Relaxed structures: Ge2Si3C5

Biaxial strain was applied to Ge2Si3C5 in the (0001) plane. Positive strain is tensile. Indices refer to the conventional cell of the ordered crystal (P3m1). The atoms and the rest of the lattice relaxed, so that the only stress is the imposed one.

Ge2Si3C5 (P3m1), relaxed in PBE (ABINIT):
{"group": "P3m1", "cell": {"a": 3.159, "c": 12.937}, "sites": [["C", "1a", 0, 0, 0.0517], ["C", "1a", 0, 0, 0.4419], ["C", "1b", "1/3", "2/3", 0.6507], ["C", "1c", "2/3", "1/3", 0.2471], ["C", "1c", "2/3", "1/3", 0.8586], ["Ge", "1a", 0, 0, 0.5972], ["Ge", "1b", "1/3", "2/3", 0.8045], ["Si", "1a", 0, 0, 0.1992], ["Si", "1c", "2/3", "1/3", 0.0044], ["Si", "1c", "2/3", "1/3", 0.3947]]}

Ge2Si3C5 (P3m1), -3% biaxial strain in the (0001) plane, relaxed in PBE (ABINIT):
{"group": "P3m1", "cell": {"a": 3.064, "c": 13.025}, "sites": [["C", "1a", 0, 0, 0.0527], ["C", "1a", 0, 0, 0.4424], ["C", "1b", "1/3", "2/3", 0.6516], ["C", "1c", "2/3", "1/3", 0.2479], ["C", "1c", "2/3", "1/3", 0.8597], ["Ge", "1a", 0, 0, 0.5959], ["Ge", "1b", "1/3", "2/3", 0.8035], ["Si", "1a", 0, 0, 0.1986], ["Si", "1c", "2/3", "1/3", 0.0039], ["Si", "1c", "2/3", "1/3", 0.3938]]}

Ge2Si3C5 (P3m1), -1.5% biaxial strain in the (0001) plane, relaxed in PBE (ABINIT):
{"group": "P3m1", "cell": {"a": 3.111, "c": 12.98}, "sites": [["C", "1a", 0, 0, 0.0522], ["C", "1a", 0, 0, 0.4421], ["C", "1b", "1/3", "2/3", 0.6511], ["C", "1c", "2/3", "1/3", 0.2475], ["C", "1c", "2/3", "1/3", 0.8591], ["Ge", "1a", 0, 0, 0.5966], ["Ge", "1b", "1/3", "2/3", 0.804], ["Si", "1a", 0, 0, 0.1989], ["Si", "1c", "2/3", "1/3", 0.0042], ["Si", "1c", "2/3", "1/3", 0.3943]]}

Ge2Si3C5 (P3m1), +1.5% biaxial strain in the (0001) plane, relaxed in PBE (ABINIT):
{"group": "P3m1", "cell": {"a": 3.206, "c": 12.899}, "sites": [["C", "1a", 0, 0, 0.0513], ["C", "1a", 0, 0, 0.4417], ["C", "1b", "1/3", "2/3", 0.6504], ["C", "1c", "2/3", "1/3", 0.2469], ["C", "1c", "2/3", "1/3", 0.8581], ["Ge", "1a", 0, 0, 0.5978], ["Ge", "1b", "1/3", "2/3", 0.8049], ["Si", "1a", 0, 0, 0.1994], ["Si", "1c", "2/3", "1/3", 0.0045], ["Si", "1c", "2/3", "1/3", 0.395]]}

Ge2Si3C5 (P3m1), +3% biaxial strain in the (0001) plane, relaxed in PBE (ABINIT):
{"group": "P3m1", "cell": {"a": 3.253, "c": 12.863}, "sites": [["C", "1a", 0, 0, 0.0509], ["C", "1a", 0, 0, 0.4416], ["C", "1b", "1/3", "2/3", 0.6501], ["C", "1c", "2/3", "1/3", 0.2467], ["C", "1c", "2/3", "1/3", 0.8576], ["Ge", "1a", 0, 0, 0.5983], ["Ge", "1b", "1/3", "2/3", 0.8053], ["Si", "1a", 0, 0, 0.1996], ["Si", "1c", "2/3", "1/3", 0.0046], ["Si", "1c", "2/3", "1/3", 0.3953]]}

Ge2Si3C5 (P3m1), +3% biaxial strain in the (0001) plane, other dimensions held, relaxed in PBE (ABINIT):
{"group": "P3m1", "cell": {"a": 3.253, "c": 12.938}, "sites": [["C", "1a", 0, 0, 0.0511], ["C", "1a", 0, 0, 0.4417], ["C", "1b", "1/3", "2/3", 0.6502], ["C", "1c", "2/3", "1/3", 0.2468], ["C", "1c", "2/3", "1/3", 0.8578], ["Ge", "1a", 0, 0, 0.5982], ["Ge", "1b", "1/3", "2/3", 0.8052], ["Si", "1a", 0, 0, 0.1995], ["Si", "1c", "2/3", "1/3", 0.0045], ["Si", "1c", "2/3", "1/3", 0.3952]]}
